Trigonal In4Ga3P7 from first principles

This crystal was derived from In4Ga3Sb7 (R3m; itself made from InSb by substitution) by replacing Sb by P.

How was it computed?
PBE: plane-wave DFT (VASP), gave the structure
PET-OMat-S: machine-learned potential, relaxed for itself
r2SCAN+D3(BJ): meta-GGA DFT (VASP), at the PBE geometry

Computing times, on virtual CPUs of a shared server
Method | k-points | One run
PBE (VASP) | 7×7×7 | 2.3 min on 8 CPUs
r2SCAN+D3(BJ) (VASP) | 7×7×7 | 27 min on 8 CPUs
PET-OMat-S | n/a | under 1 s on 1 CPU
One run is the wall time to compute the 14-atom cell from scratch, at fixed geometry with those k-points, plus any analysis of its bands, orbitals and charges, which differs between methods.

The formation energy's elemental references include orthorhombic P.

Where are the atoms?
Trigonal, R3m (No. 160, hexagonal axes), with a = 4.077 Å, c = 70.135 Å
Ga 3a (0, 0, 0.9983), 3a (0, 0, 0.2872), 3a (0, 0, 0.1428)
In 3a (0, 0, 0.5733), 3a (0, 0, 0.8566), 3a (0, 0, 0.4289), 3a (0, 0, 0.7122)
P 3a (0, 0, 0.9643), 3a (0, 0, 0.2532), 3a (0, 0, 0.5367), 3a (0, 0, 0.8199), 3a (0, 0, 0.1088), 3a (0, 0, 0.3923), 3a (0, 0, 0.6755)

In has 4 P at 2.53 to 2.58 Å; Ga has 4 P at 2.38 to 2.47 Å.

What does the calculation predict?
Band gap (eV): PBE gives 0.52, r2SCAN+D3(BJ) gives 0.91
Formation energy (eV/atom): PBE gives −0.280, PET-OMat-S gives −0.280
Volume per atom (Å³): PBE gives 24.04, PET-OMat-S gives 24.03
Bulk modulus (GPa): PET-OMat-S gives 64
Harmonic-mean electron mass (m_e): PBE gives 0.058
Harmonic-mean hole mass (m_e): PBE gives 0.14

In PBE the gap is direct; the valence edge is mainly P p; the conduction edge is mainly P s and Ga s.

What is known of its stability?
At 0 K, PET-OMat-S finds no imaginary vibration in a supercell of 56 atoms.